Crystal record: Cu3POSe3 (Cm)

The starting structure is a calculated one from the Open Quantum Materials Database.

VASP relaxed the cell in r2SCAN, with PBE PAW potentials (O, P, Cu, Se), a 520 eV cutoff, Gaussian smearing of 0.1 eV. That geometry also served for the hybrid HSE06 (VASP). A copy was also relaxed with PBEsol (Quantum ESPRESSO) and the machine-learned potential SevenNet-0.

Computing times, on virtual CPUs of a shared Intel Xeon server
Method | k-points | One run
r2SCAN (VASP) | 7×7×7 | not given
r2SCAN (GPAW) | 7×7×7 | 15 min on 8 CPUs
PBEsol (Quantum ESPRESSO) | 7×7×7 | not given
r2SCAN+D3(BJ) (VASP) | 7×7×7 | not given
r2SCANh (VASP) | 4×4×4 | not given
HSE06 (VASP) | 6×6×6 | not given
SevenNet-0 | n/a | under 1 s on 1 CPU
One run is the wall time to compute the 8-atom cell from scratch, at fixed geometry with those k-points, plus any analysis of its bands, orbitals and charges, which differs between methods. HSE06 (VASP) takes its exact exchange from every second k-point along each axis.

The formation energy's elemental references include orthorhombic P.

data_Cu3POSe3
_symmetry_space_group_name_H-M 'Cm'
_symmetry_Int_Tables_number 8
_cell_length_a 8.209
_cell_length_b 7.453
_cell_length_c 6.353
_cell_angle_alpha 90
_cell_angle_beta 129.09
_cell_angle_gamma 90
loop_
_atom_site_label
_atom_site_fract_x
_atom_site_fract_y
_atom_site_fract_z
O1 0.4444 0 0.7179
P1 0.3837 0 0.9012
Cu1 0.0259 0 0.0251
Cu2 0.3589 0.2169 0.4351
Se1 0.0297 0 0.6624
Se2 0.4931 0.2358 0.1898

P has 1 O at 1.53 and 3 Se at 2.28 Å.

Property | Method and value
Band gap (eV) | r2SCAN gives 0.51, HSE06 gives 1.30, PBEsol gives 0.14
Formation energy (eV/atom) | r2SCAN gives −0.431, PBEsol gives −0.343, SevenNet-0 gives −0.357
Volume per atom (Å³) | r2SCAN gives 18.86, PBEsol gives 18.23, SevenNet-0 gives 18.72
Bulk modulus (GPa) | SevenNet-0 gives 38
Harmonic-mean electron mass (m_e) | r2SCAN gives 0.235
Harmonic-mean hole mass (m_e) | r2SCAN gives 0.59

In r2SCAN the gap is indirect; the valence edge is mainly Cu d and Se p. rMGGAC in the program VASP has no result, as it failed a test of convergence.

At 0 K, SevenNet-0 finds no imaginary vibration in a supercell of 64 atoms.